Relaxed structures: PdPt3Te4

Biaxial strain was applied to PdPt3Te4 in the (010) plane. Positive strain is tensile. Indices refer to the conventional cell of the ordered crystal (Cm). On the hexagonal axes of the simpler crystal in which Pd and Pt aren't told apart, (010) is of the type {11-20}. The atoms and the rest of the lattice relaxed, so that the only stress is the imposed one.

PdPt3Te4 (Cm), -1% biaxial strain in the (010) plane, relaxed in PBE+D3(BJ) (VASP):
{"group": "Cm", "cell": {"a": 13.078, "b": 4.017, "c": 6.801, "beta": 99.99}, "sites": [["Pd", "2a", 0.4452, 0.5, 0.3136], ["Pt", "2a", 0.056, 0, 0.6877], ["Pt", "2a", 0.0562, 0.5, 0.1857], ["Pt", "2a", 0.4429, 0, 0.8131], ["Te", "2a", 0.1516, 0, 0.0559], ["Te", "2a", 0.1517, 0.5, 0.5548], ["Te", "2a", 0.3478, 0.5, 0.9452], ["Te", "2a", 0.3485, 0, 0.444]]}

PdPt3Te4 (Cm), +1% biaxial strain in the (010) plane, relaxed in PBE+D3(BJ) (VASP):
{"group": "Cm", "cell": {"a": 13.342, "b": 3.941, "c": 6.939, "beta": 99.99}, "sites": [["Pd", "2a", 0.4457, 0.5, 0.3165], ["Pt", "2a", 0.0557, 0, 0.6856], ["Pt", "2a", 0.0559, 0.5, 0.1828], ["Pt", "2a", 0.4433, 0, 0.8153], ["Te", "2a", 0.1498, 0.5, 0.5459], ["Te", "2a", 0.1502, 0, 0.0472], ["Te", "2a", 0.3496, 0, 0.4528], ["Te", "2a", 0.3497, 0.5, 0.9538]]}

PdPt3Te4 (Cm), +2% biaxial strain in the (010) plane, relaxed in PBE+D3(BJ) (VASP):
{"group": "Cm", "cell": {"a": 13.474, "b": 3.904, "c": 7.007, "beta": 99.99}, "sites": [["Pd", "2a", 0.446, 0.5, 0.3181], ["Pt", "2a", 0.0554, 0, 0.6845], ["Pt", "2a", 0.0557, 0.5, 0.1811], ["Pt", "2a", 0.4435, 0, 0.8166], ["Te", "2a", 0.1487, 0.5, 0.5412], ["Te", "2a", 0.1495, 0, 0.0426], ["Te", "2a", 0.3504, 0, 0.4575], ["Te", "2a", 0.3509, 0.5, 0.9585]]}

PdPt3Te4 (Cm), +2% biaxial strain in the (010) plane, other dimensions held, relaxed in PBE+D3(BJ) (VASP):
{"group": "Cm", "cell": {"a": 13.474, "b": 3.979, "c": 7.007, "beta": 99.99}, "sites": [["Pd", "2a", 0.4465, 0.5, 0.3168], ["Pt", "2a", 0.0549, 0, 0.6856], ["Pt", "2a", 0.0553, 0.5, 0.1822], ["Pt", "2a", 0.4441, 0, 0.8157], ["Te", "2a", 0.1467, 0.5, 0.5448], ["Te", "2a", 0.1475, 0, 0.0461], ["Te", "2a", 0.3525, 0, 0.4543], ["Te", "2a", 0.3526, 0.5, 0.9546]]}
